Monoclinic Au3Zn2Cu6 from first principles

Au3Zn2Cu6 was modelled from Au3Cu8 (C2/m) by replacing 25% of the Cu by Zn in an ordered pattern.

r2SCAN: meta-GGA DFT (our DFT code), gave the structure
HSE06: hybrid DFT (our DFT code), relaxed for itself
PET-OMat-S: machine-learned potential, relaxed for itself

Computing times, on virtual CPUs of a shared AMD EPYC server
Method | k-points | One run
r2SCAN (our DFT code) | 10×10×4 | 88 s on 2 CPUs
r2SCAN (GPAW) | 10×10×4 | not given
HSE06 (our DFT code) | 10×10×4 | 59 s on 16 CPUs
PET-OMat-S | n/a | under 1 s on 1 CPU
One run is the wall time to compute the 11-atom cell from scratch, at fixed geometry with those k-points, plus any analysis of its bands, orbitals and charges, which differs between methods.

HSE06 tends to make a metal's bands too wide and its moments too large, so a GGA is often nearer to measurement. The density of states is a broadened average over interpolated bands, and can be 20% or more from the value at the Fermi level itself.

Property | r2SCAN | HSE06 | PET-OMat-S
Formation energy (eV/atom) | −0.104 | −0.139 | −0.102
Volume per atom (Å³) | 13.54 | 13.95 | 13.97
Bulk modulus (GPa) | n/a | n/a | 129
Density of states within 0.4 eV of E_F (states/eV per atom) | 0.26 | 0.22 | n/a

It has no band gap in r2SCAN. It has none in HSE06 either.

At 0 K, PET-OMat-S finds no imaginary vibration in a supercell of 44 atoms. Its r2SCAN energy of mixing from Au3Cu8 and Au3Zn8 in the C2/m structure is −41 meV/atom.

The crystal is monoclinic (C2/m). Its primitive cell in extended XYZ format, in Å:
11
Lattice="4.2462 -1.8635 -0.0344 4.2462 1.8635 -0.0344 -2.4567 0 9.4348" pbc="T T T"
Zn 0.852 0 2.552
Zn 5.184 0 6.814
Cu 0.073 0 8.582
Cu 5.963 0 0.784
Cu 1.732 0 5.117
Cu 4.303 0 4.249
Cu 3.402 0 1.628
Cu 2.634 0 7.738
Au 0 0 0
Au -0.775 0 6.067
Au 6.811 0 3.299